Relaxed structures: Si5Ge6C

A uniaxial stress strained Si5Ge6C along [0001]. Positive strain is tensile. Indices refer to the conventional cell of the ordered crystal (P3m1). The atoms and the rest of the lattice relaxed, so that the only stress is the imposed one.

Si5Ge6C (P3m1), relaxed in SOGGA (VASP):
{"group": "P3m1", "cell": {"a": 3.808, "c": 18.725}, "sites": [["C", "1a", 0, 0, 0.6186], ["Ge", "1a", 0, 0, 0.1294], ["Ge", "1a", 0, 0, 0.5121], ["Ge", "1a", 0, 0, 0.9991], ["Ge", "1b", "1/3", "2/3", 0.6489], ["Ge", "1b", "1/3", "2/3", 0.7791], ["Ge", "1c", "2/3", "1/3", 0.8274], ["Si", "1b", "1/3", "2/3", 0.1741], ["Si", "1b", "1/3", "2/3", 0.2991], ["Si", "1c", "2/3", "1/3", 0.3414], ["Si", "1c", "2/3", "1/3", 0.4663], ["Si", "1c", "2/3", "1/3", 0.9545]]}

Si5Ge6C (P3m1), -1.5% uniaxial strain along [0001], relaxed in r2SCAN (VASP):
{"group": "P3m1", "cell": {"a": 3.839, "c": 18.502}, "sites": [["C", "1a", 0, 0, 0.6187], ["Ge", "1a", 0, 0, 0.1298], ["Ge", "1a", 0, 0, 0.511], ["Ge", "1a", 0, 0, 0.9986], ["Ge", "1b", "1/3", "2/3", 0.6495], ["Ge", "1b", "1/3", "2/3", 0.7804], ["Ge", "1c", "2/3", "1/3", 0.8272], ["Si", "1b", "1/3", "2/3", 0.1734], ["Si", "1b", "1/3", "2/3", 0.2992], ["Si", "1c", "2/3", "1/3", 0.3405], ["Si", "1c", "2/3", "1/3", 0.4662], ["Si", "1c", "2/3", "1/3", 0.9553]]}

Si5Ge6C (P3m1), -1.5% uniaxial strain along [0001], relaxed in PBEsol (GPAW):
{"group": "P3m1", "cell": {"a": 3.842, "c": 18.539}, "sites": [["C", "1a", 0, 0, 0.6192], ["Ge", "1a", 0, 0, 0.13], ["Ge", "1a", 0, 0, 0.5113], ["Ge", "1a", 0, 0, 0.9987], ["Ge", "1b", "1/3", "2/3", 0.6488], ["Ge", "1b", "1/3", "2/3", 0.7797], ["Ge", "1c", "2/3", "1/3", 0.8269], ["Si", "1b", "1/3", "2/3", 0.1739], ["Si", "1b", "1/3", "2/3", 0.2996], ["Si", "1c", "2/3", "1/3", 0.3407], ["Si", "1c", "2/3", "1/3", 0.4662], ["Si", "1c", "2/3", "1/3", 0.955]]}

Si5Ge6C (P3m1), -1.5% uniaxial strain along [0001], relaxed in SOGGA (VASP):
{"group": "P3m1", "cell": {"a": 3.82, "c": 18.446}, "sites": [["C", "1a", 0, 0, 0.6193], ["Ge", "1a", 0, 0, 0.1297], ["Ge", "1a", 0, 0, 0.5117], ["Ge", "1a", 0, 0, 0.9986], ["Ge", "1b", "1/3", "2/3", 0.6489], ["Ge", "1b", "1/3", "2/3", 0.7798], ["Ge", "1c", "2/3", "1/3", 0.827], ["Si", "1b", "1/3", "2/3", 0.1735], ["Si", "1b", "1/3", "2/3", 0.2994], ["Si", "1c", "2/3", "1/3", 0.3408], ["Si", "1c", "2/3", "1/3", 0.4665], ["Si", "1c", "2/3", "1/3", 0.9549]]}

Si5Ge6C (P3m1), -0.75% uniaxial strain along [0001], relaxed in r2SCAN (VASP):
{"group": "P3m1", "cell": {"a": 3.834, "c": 18.643}, "sites": [["C", "1a", 0, 0, 0.6184], ["Ge", "1a", 0, 0, 0.1297], ["Ge", "1a", 0, 0, 0.5112], ["Ge", "1a", 0, 0, 0.9988], ["Ge", "1b", "1/3", "2/3", 0.6495], ["Ge", "1b", "1/3", "2/3", 0.7801], ["Ge", "1c", "2/3", "1/3", 0.8274], ["Si", "1b", "1/3", "2/3", 0.1737], ["Si", "1b", "1/3", "2/3", 0.2991], ["Si", "1c", "2/3", "1/3", 0.3408], ["Si", "1c", "2/3", "1/3", 0.4661], ["Si", "1c", "2/3", "1/3", 0.9551]]}

Si5Ge6C (P3m1), -0.75% uniaxial strain along [0001], relaxed in PBEsol (GPAW):
{"group": "P3m1", "cell": {"a": 3.836, "c": 18.68}, "sites": [["C", "1a", 0, 0, 0.6188], ["Ge", "1a", 0, 0, 0.1298], ["Ge", "1a", 0, 0, 0.5115], ["Ge", "1a", 0, 0, 0.999], ["Ge", "1b", "1/3", "2/3", 0.6488], ["Ge", "1b", "1/3", "2/3", 0.7794], ["Ge", "1c", "2/3", "1/3", 0.8271], ["Si", "1b", "1/3", "2/3", 0.1742], ["Si", "1b", "1/3", "2/3", 0.2994], ["Si", "1c", "2/3", "1/3", 0.341], ["Si", "1c", "2/3", "1/3", 0.4661], ["Si", "1c", "2/3", "1/3", 0.9548]]}

Si5Ge6C (P3m1), -0.75% uniaxial strain along [0001], relaxed in SOGGA (VASP):
{"group": "P3m1", "cell": {"a": 3.813, "c": 18.586}, "sites": [["C", "1a", 0, 0, 0.619], ["Ge", "1a", 0, 0, 0.1295], ["Ge", "1a", 0, 0, 0.5119], ["Ge", "1a", 0, 0, 0.9988], ["Ge", "1b", "1/3", "2/3", 0.6489], ["Ge", "1b", "1/3", "2/3", 0.7795], ["Ge", "1c", "2/3", "1/3", 0.8272], ["Si", "1b", "1/3", "2/3", 0.1738], ["Si", "1b", "1/3", "2/3", 0.2992], ["Si", "1c", "2/3", "1/3", 0.3411], ["Si", "1c", "2/3", "1/3", 0.4664], ["Si", "1c", "2/3", "1/3", 0.9547]]}

Si5Ge6C (P3m1), +0.75% uniaxial strain along [0001], relaxed in r2SCAN (VASP):
{"group": "P3m1", "cell": {"a": 3.824, "c": 18.924}, "sites": [["C", "1a", 0, 0, 0.6178], ["Ge", "1a", 0, 0, 0.1295], ["Ge", "1a", 0, 0, 0.5115], ["Ge", "1a", 0, 0, 0.9992], ["Ge", "1b", "1/3", "2/3", 0.6495], ["Ge", "1b", "1/3", "2/3", 0.7797], ["Ge", "1c", "2/3", "1/3", 0.8278], ["Si", "1b", "1/3", "2/3", 0.1742], ["Si", "1b", "1/3", "2/3", 0.2989], ["Si", "1c", "2/3", "1/3", 0.3413], ["Si", "1c", "2/3", "1/3", 0.4658], ["Si", "1c", "2/3", "1/3", 0.9548]]}

Si5Ge6C (P3m1), +0.75% uniaxial strain along [0001], relaxed in PBEsol (GPAW):
{"group": "P3m1", "cell": {"a": 3.825, "c": 18.962}, "sites": [["C", "1a", 0, 0, 0.6182], ["Ge", "1a", 0, 0, 0.1296], ["Ge", "1a", 0, 0, 0.512], ["Ge", "1a", 0, 0, 0.9996], ["Ge", "1b", "1/3", "2/3", 0.6485], ["Ge", "1b", "1/3", "2/3", 0.7787], ["Ge", "1c", "2/3", "1/3", 0.8276], ["Si", "1b", "1/3", "2/3", 0.1748], ["Si", "1b", "1/3", "2/3", 0.2992], ["Si", "1c", "2/3", "1/3", 0.3416], ["Si", "1c", "2/3", "1/3", 0.4659], ["Si", "1c", "2/3", "1/3", 0.9545]]}

Si5Ge6C (P3m1), +0.75% uniaxial strain along [0001], relaxed in SOGGA (VASP):
{"group": "P3m1", "cell": {"a": 3.802, "c": 18.867}, "sites": [["C", "1a", 0, 0, 0.6183], ["Ge", "1a", 0, 0, 0.1292], ["Ge", "1a", 0, 0, 0.5124], ["Ge", "1a", 0, 0, 0.9994], ["Ge", "1b", "1/3", "2/3", 0.6487], ["Ge", "1b", "1/3", "2/3", 0.7788], ["Ge", "1c", "2/3", "1/3", 0.8276], ["Si", "1b", "1/3", "2/3", 0.1744], ["Si", "1b", "1/3", "2/3", 0.299], ["Si", "1c", "2/3", "1/3", 0.3417], ["Si", "1c", "2/3", "1/3", 0.4662], ["Si", "1c", "2/3", "1/3", 0.9543]]}

Si5Ge6C (P3m1), +1.5% uniaxial strain along [0001], relaxed in r2SCAN (VASP):
{"group": "P3m1", "cell": {"a": 3.82, "c": 19.065}, "sites": [["C", "1a", 0, 0, 0.6175], ["Ge", "1a", 0, 0, 0.1294], ["Ge", "1a", 0, 0, 0.5117], ["Ge", "1a", 0, 0, 0.9994], ["Ge", "1b", "1/3", "2/3", 0.6494], ["Ge", "1b", "1/3", "2/3", 0.7795], ["Ge", "1c", "2/3", "1/3", 0.828], ["Si", "1b", "1/3", "2/3", 0.1744], ["Si", "1b", "1/3", "2/3", 0.2988], ["Si", "1c", "2/3", "1/3", 0.3416], ["Si", "1c", "2/3", "1/3", 0.4657], ["Si", "1c", "2/3", "1/3", 0.9546]]}

Si5Ge6C (P3m1), +1.5% uniaxial strain along [0001], relaxed in PBEsol (GPAW):
{"group": "P3m1", "cell": {"a": 3.819, "c": 19.103}, "sites": [["C", "1a", 0, 0, 0.6179], ["Ge", "1a", 0, 0, 0.1296], ["Ge", "1a", 0, 0, 0.5122], ["Ge", "1a", 0, 0, 0.9998], ["Ge", "1b", "1/3", "2/3", 0.6483], ["Ge", "1b", "1/3", "2/3", 0.7783], ["Ge", "1c", "2/3", "1/3", 0.8278], ["Si", "1b", "1/3", "2/3", 0.1751], ["Si", "1b", "1/3", "2/3", 0.2991], ["Si", "1c", "2/3", "1/3", 0.3419], ["Si", "1c", "2/3", "1/3", 0.4658], ["Si", "1c", "2/3", "1/3", 0.9543]]}

Si5Ge6C (P3m1), +1.5% uniaxial strain along [0001], relaxed in SOGGA (VASP):
{"group": "P3m1", "cell": {"a": 3.797, "c": 19.008}, "sites": [["C", "1a", 0, 0, 0.6181], ["Ge", "1a", 0, 0, 0.1292], ["Ge", "1a", 0, 0, 0.5126], ["Ge", "1a", 0, 0, 0.9997], ["Ge", "1b", "1/3", "2/3", 0.6484], ["Ge", "1b", "1/3", "2/3", 0.7783], ["Ge", "1c", "2/3", "1/3", 0.8279], ["Si", "1b", "1/3", "2/3", 0.1747], ["Si", "1b", "1/3", "2/3", 0.2989], ["Si", "1c", "2/3", "1/3", 0.3421], ["Si", "1c", "2/3", "1/3", 0.4661], ["Si", "1c", "2/3", "1/3", 0.9542]]}

Si5Ge6C (P3m1), +1.5% uniaxial strain along [0001], other dimensions held, relaxed in r2SCAN (VASP):
{"group": "P3m1", "cell": {"a": 3.829, "c": 19.065}, "sites": [["C", "1a", 0, 0, 0.6174], ["Ge", "1a", 0, 0, 0.1295], ["Ge", "1a", 0, 0, 0.5116], ["Ge", "1a", 0, 0, 0.9994], ["Ge", "1b", "1/3", "2/3", 0.6494], ["Ge", "1b", "1/3", "2/3", 0.7796], ["Ge", "1c", "2/3", "1/3", 0.8279], ["Si", "1b", "1/3", "2/3", 0.1744], ["Si", "1b", "1/3", "2/3", 0.2988], ["Si", "1c", "2/3", "1/3", 0.3415], ["Si", "1c", "2/3", "1/3", 0.4658], ["Si", "1c", "2/3", "1/3", 0.9547]]}

Si5Ge6C (P3m1), +1.5% uniaxial strain along [0001], other dimensions held, relaxed in PBEsol (GPAW):
{"group": "P3m1", "cell": {"a": 3.83, "c": 19.103}, "sites": [["C", "1a", 0, 0, 0.6178], ["Ge", "1a", 0, 0, 0.1297], ["Ge", "1a", 0, 0, 0.5121], ["Ge", "1a", 0, 0, 0.9997], ["Ge", "1b", "1/3", "2/3", 0.6483], ["Ge", "1b", "1/3", "2/3", 0.7785], ["Ge", "1c", "2/3", "1/3", 0.8277], ["Si", "1b", "1/3", "2/3", 0.175], ["Si", "1b", "1/3", "2/3", 0.2992], ["Si", "1c", "2/3", "1/3", 0.3418], ["Si", "1c", "2/3", "1/3", 0.4658], ["Si", "1c", "2/3", "1/3", 0.9544]]}

Si5Ge6C (P3m1), +1.5% uniaxial strain along [0001], other dimensions held, relaxed in SOGGA (VASP):
{"group": "P3m1", "cell": {"a": 3.808, "c": 19.008}, "sites": [["C", "1a", 0, 0, 0.618], ["Ge", "1a", 0, 0, 0.1293], ["Ge", "1a", 0, 0, 0.5125], ["Ge", "1a", 0, 0, 0.9996], ["Ge", "1b", "1/3", "2/3", 0.6484], ["Ge", "1b", "1/3", "2/3", 0.7784], ["Ge", "1c", "2/3", "1/3", 0.8278], ["Si", "1b", "1/3", "2/3", 0.1746], ["Si", "1b", "1/3", "2/3", 0.299], ["Si", "1c", "2/3", "1/3", 0.342], ["Si", "1c", "2/3", "1/3", 0.4661], ["Si", "1c", "2/3", "1/3", 0.9543]]}
